Relaxed structures: CaVZnF6

Biaxial strain was applied to CaVZnF6 in the (0001) plane. Positive strain is tensile. The atoms and the rest of the lattice relaxed, so that the only stress is the imposed one.

CaVZnF6 (P312), spin-polarized, relaxed in CAM-B3LYP (our DFT code):
{"group": "P312", "cell": {"a": 5.349, "c": 4.849}, "sites": [["Ca", "1c", "1/3", "2/3", 0], ["F", "6l", 0.3396, 0.0169, 0.2752], ["V", "1b", 0, 0, 0.5], ["Zn", "1f", "2/3", "1/3", 0.5]]}

CaVZnF6 (P312), spin-polarized, relaxed in AM05 (SIESTA):
{"group": "P312", "cell": {"a": 5.369, "c": 4.831}, "sites": [["Ca", "1c", "1/3", "2/3", 0], ["F", "6l", 0.3363, 0.0163, 0.2748], ["V", "1b", 0, 0, 0.5], ["Zn", "1f", "2/3", "1/3", 0.5]]}

CaVZnF6 (P312), +1.2% biaxial strain in the (0001) plane, spin-polarized, relaxed in HSE06 (our DFT code):
{"group": "P312", "cell": {"a": 5.415, "c": 4.796}, "sites": [["Ca", "1c", "1/3", "2/3", 0], ["F", "6l", 0.3387, 0.0169, 0.2756], ["V", "1b", 0, 0, 0.5], ["Zn", "1f", "2/3", "1/3", 0.5]]}

CaVZnF6 (P312), +1.2% biaxial strain in the (0001) plane, spin-polarized, relaxed in PBEsol (our DFT code):
{"group": "P312", "cell": {"a": 5.384, "c": 4.724}, "sites": [["Ca", "1c", "1/3", "2/3", 0], ["F", "6l", 0.3367, 0.0158, 0.275], ["V", "1b", 0, 0, 0.5], ["Zn", "1f", "2/3", "1/3", 0.5]]}

CaVZnF6 (P312), +1.2% biaxial strain in the (0001) plane, spin-polarized, relaxed in r2SCAN (our DFT code):
{"group": "P312", "cell": {"a": 5.392, "c": 4.746}, "sites": [["Ca", "1c", "1/3", "2/3", 0], ["F", "6l", 0.3395, 0.0177, 0.2739], ["V", "1b", 0, 0, 0.5], ["Zn", "1f", "2/3", "1/3", 0.5]]}

CaVZnF6 (P312), +1.2% biaxial strain in the (0001) plane, spin-polarized, relaxed in CAM-B3LYP (our DFT code):
{"group": "P312", "cell": {"a": 5.413, "c": 4.76}, "sites": [["Ca", "1c", "1/3", "2/3", 0], ["F", "6l", 0.3395, 0.0171, 0.2752], ["V", "1b", 0, 0, 0.5], ["Zn", "1f", "2/3", "1/3", 0.5]]}

CaVZnF6 (P312), +2.4% biaxial strain in the (0001) plane, spin-polarized, relaxed in HSE06 (our DFT code):
{"group": "P312", "cell": {"a": 5.479, "c": 4.71}, "sites": [["Ca", "1c", "1/3", "2/3", 0], ["F", "6l", 0.3386, 0.017, 0.2758], ["V", "1b", 0, 0, 0.5], ["Zn", "1f", "2/3", "1/3", 0.5]]}

CaVZnF6 (P312), +2.4% biaxial strain in the (0001) plane, spin-polarized, relaxed in PBEsol (our DFT code):
{"group": "P312", "cell": {"a": 5.448, "c": 4.632}, "sites": [["Ca", "1c", "1/3", "2/3", 0], ["F", "6l", 0.3363, 0.0158, 0.2754], ["V", "1b", 0, 0, 0.5], ["Zn", "1f", "2/3", "1/3", 0.5]]}

CaVZnF6 (P312), +2.4% biaxial strain in the (0001) plane, spin-polarized, relaxed in r2SCAN (our DFT code):
{"group": "P312", "cell": {"a": 5.456, "c": 4.653}, "sites": [["Ca", "1c", "1/3", "2/3", 0], ["F", "6l", 0.3393, 0.0178, 0.274], ["V", "1b", 0, 0, 0.5], ["Zn", "1f", "2/3", "1/3", 0.5]]}

CaVZnF6 (P312), +2.4% biaxial strain in the (0001) plane, spin-polarized, relaxed in CAM-B3LYP (our DFT code):
{"group": "P312", "cell": {"a": 5.477, "c": 4.673}, "sites": [["Ca", "1c", "1/3", "2/3", 0], ["F", "6l", 0.3394, 0.0173, 0.2753], ["V", "1b", 0, 0, 0.5], ["Zn", "1f", "2/3", "1/3", 0.5]]}

CaVZnF6 (P312), +3.6% biaxial strain in the (0001) plane, spin-polarized, relaxed in HSE06 (our DFT code):
{"group": "P312", "cell": {"a": 5.543, "c": 4.625}, "sites": [["Ca", "1c", "1/3", "2/3", 0], ["F", "6l", 0.3384, 0.017, 0.276], ["V", "1b", 0, 0, 0.5], ["Zn", "1f", "2/3", "1/3", 0.5]]}

CaVZnF6 (P312), +3.6% biaxial strain in the (0001) plane, spin-polarized, relaxed in PBEsol (our DFT code):
{"group": "P312", "cell": {"a": 5.512, "c": 4.54}, "sites": [["Ca", "1c", "1/3", "2/3", 0], ["F", "6l", 0.3359, 0.0157, 0.2757], ["V", "1b", 0, 0, 0.5], ["Zn", "1f", "2/3", "1/3", 0.5]]}

CaVZnF6 (P312), +3.6% biaxial strain in the (0001) plane, spin-polarized, relaxed in r2SCAN (our DFT code):
{"group": "P312", "cell": {"a": 5.519, "c": 4.561}, "sites": [["Ca", "1c", "1/3", "2/3", 0], ["F", "6l", 0.339, 0.0178, 0.2741], ["V", "1b", 0, 0, 0.5], ["Zn", "1f", "2/3", "1/3", 0.5]]}

CaVZnF6 (P312), +3.6% biaxial strain in the (0001) plane, spin-polarized, relaxed in CAM-B3LYP (our DFT code):
{"group": "P312", "cell": {"a": 5.541, "c": 4.587}, "sites": [["Ca", "1c", "1/3", "2/3", 0], ["F", "6l", 0.3392, 0.0174, 0.2754], ["V", "1b", 0, 0, 0.5], ["Zn", "1f", "2/3", "1/3", 0.5]]}

CaVZnF6 (P312), +3.6% biaxial strain in the (0001) plane, spin-polarized, relaxed in AM05 (SIESTA):
{"group": "P312", "cell": {"a": 5.562, "c": 4.558}, "sites": [["Ca", "1c", "1/3", "2/3", 0], ["F", "6l", 0.3355, 0.0161, 0.276], ["V", "1b", 0, 0, 0.5], ["Zn", "1f", "2/3", "1/3", 0.5]]}

CaVZnF6 (P312), +3.6% biaxial strain in the (0001) plane, other dimensions held, spin-polarized, relaxed in HSE06 (our DFT code):
{"group": "P312", "cell": {"a": 5.543, "c": 4.883}, "sites": [["Ca", "1c", "1/3", "2/3", 0], ["F", "6l", 0.3385, 0.0165, 0.2814], ["V", "1b", 0, 0, 0.5], ["Zn", "1f", "2/3", "1/3", 0.5]]}

CaVZnF6 (P312), +3.6% biaxial strain in the (0001) plane, other dimensions held, spin-polarized, relaxed in PBEsol (our DFT code):
{"group": "P312", "cell": {"a": 5.512, "c": 4.818}, "sites": [["Ca", "1c", "1/3", "2/3", 0], ["F", "6l", 0.336, 0.0148, 0.2818], ["V", "1b", 0, 0, 0.5], ["Zn", "1f", "2/3", "1/3", 0.5]]}

CaVZnF6 (P312), +3.6% biaxial strain in the (0001) plane, other dimensions held, spin-polarized, relaxed in r2SCAN (our DFT code):
{"group": "P312", "cell": {"a": 5.519, "c": 4.839}, "sites": [["Ca", "1c", "1/3", "2/3", 0], ["F", "6l", 0.3392, 0.0169, 0.2803], ["V", "1b", 0, 0, 0.5], ["Zn", "1f", "2/3", "1/3", 0.5]]}

CaVZnF6 (P312), +3.6% biaxial strain in the (0001) plane, other dimensions held, spin-polarized, relaxed in CAM-B3LYP (our DFT code):
{"group": "P312", "cell": {"a": 5.541, "c": 4.848}, "sites": [["Ca", "1c", "1/3", "2/3", 0], ["F", "6l", 0.3393, 0.0167, 0.2811], ["V", "1b", 0, 0, 0.5], ["Zn", "1f", "2/3", "1/3", 0.5]]}
